Relaxed structures: ScAlN2

In strained ScAlN2, one Al atom in 9 was replaced by Fe or Cd. All runs used one cell of 36 atoms, in which the atoms and the lattice normal to the strained plane relaxed.

ScAlN2 (Cm), under +1.5% of biaxial strain in the (10-10) plane ({211} on the underlying cubic axes), relaxed in PBEsol (VASP):
{"group": "Cm", "cell": {"a": 5.564, "b": 3.298, "c": 5.75, "beta": 107.81}, "sites": [["Al", "2a", 0.0017, 0, 0.004], ["N", "2a", 0.1168, 0, 0.3532], ["N", "2a", 0.131, 0.5, 0.8927], ["Sc", "2a", 0.0005, 0.5, 0.5001]]}

Fe substituting for Al in ScAlN2 (Cm), under +1.5% of biaxial strain in the (10-10) plane ({211} on the underlying cubic axes), 1 in 9, spin-polarized, relaxed in PBEsol (VASP):
36
Lattice="-5.4813 4.9465 -0.9716 5.4813 4.9465 0.9716 5.4166 0 -7.394" pbc="T T T"
Sc 2.693 1.644 -6.485
Sc 2.679 4.946 -6.48
N 4.832 4.946 -6.467
N 4.833 1.696 -6.446
Fe 10.89 4.946 -6.417
N 4.833 8.197 -6.446
Al -0.014 3.295 -5.566
N 1.894 3.294 -5.566
Al -0.014 6.598 -5.566
N 1.894 6.599 -5.566
Sc 8.175 3.302 -5.513
Sc -2.772 4.946 -4.665
N -0.62 4.946 -4.653
Al 5.463 4.946 -4.603
N 7.374 4.946 -4.592
Sc 2.715 3.299 -3.695
N 4.864 3.297 -3.679
Sc 2.715 6.594 -3.695
N 4.864 6.596 -3.679
Al 0.006 1.66 -2.794
N 1.916 1.652 -2.78
Al -0.001 4.946 -2.788
N 1.913 4.946 -2.777
Al 0.006 8.233 -2.794
N 1.916 8.241 -2.78
N -0.607 3.299 -1.865
N -0.607 6.594 -1.865
N -3.562 4.946 -0.961
Sc 2.718 1.651 -0.905
Sc 2.74 4.946 -0.904
N 4.884 4.946 -0.94
Sc 2.718 8.242 -0.905
Al 0.022 3.313 -0.002
N 1.933 3.302 0.009
Al 0.022 6.58 -0.002
N 1.933 6.591 0.009

Cd substituting for Al in ScAlN2 (Cm), under +1.5% of biaxial strain in the (10-10) plane ({211} on the underlying cubic axes), 1 in 9, spin-polarized, relaxed in PBEsol (VASP):
36
Lattice="-5.4772 4.9465 -0.9599 5.4772 4.9465 0.9599 5.4479 0 -7.5035" pbc="T T T"
Cd 5.437 0 -7.487
Sc 2.745 4.946 -6.542
N 4.892 4.946 -6.547
N 4.754 1.905 -6.426
N 4.754 7.988 -6.426
Al -0.014 3.283 -5.599
N 1.879 3.315 -5.624
Sc 8.134 3.276 -5.601
Al -0.014 6.61 -5.599
N 1.879 6.578 -5.624
Sc 8.134 6.617 -5.601
N -0.621 4.946 -4.699
Al 5.488 4.946 -4.673
N 7.39 4.946 -4.663
Sc 2.722 3.304 -3.756
Sc 2.722 6.589 -3.756
N 4.873 3.307 -3.744
N 4.873 6.586 -3.744
Al 0.04 1.673 -2.859
Al 0.04 8.22 -2.859
N 1.943 1.659 -2.823
Al 0.014 4.946 -2.827
N 1.914 4.946 -2.832
Sc 8.19 4.946 -2.785
N 1.943 8.234 -2.823
Sc -2.697 3.275 -1.902
N -0.556 3.29 -1.893
Sc -2.697 6.618 -1.902
N -0.556 6.603 -1.893
N 4.812 4.946 -1.209
N -3.29 4.946 -0.955
Sc 2.71 4.946 -0.949
Al 0.033 3.343 -0.005
N 1.938 3.295 -0.005
Al 0.033 6.55 -0.005
N 1.938 6.598 -0.005
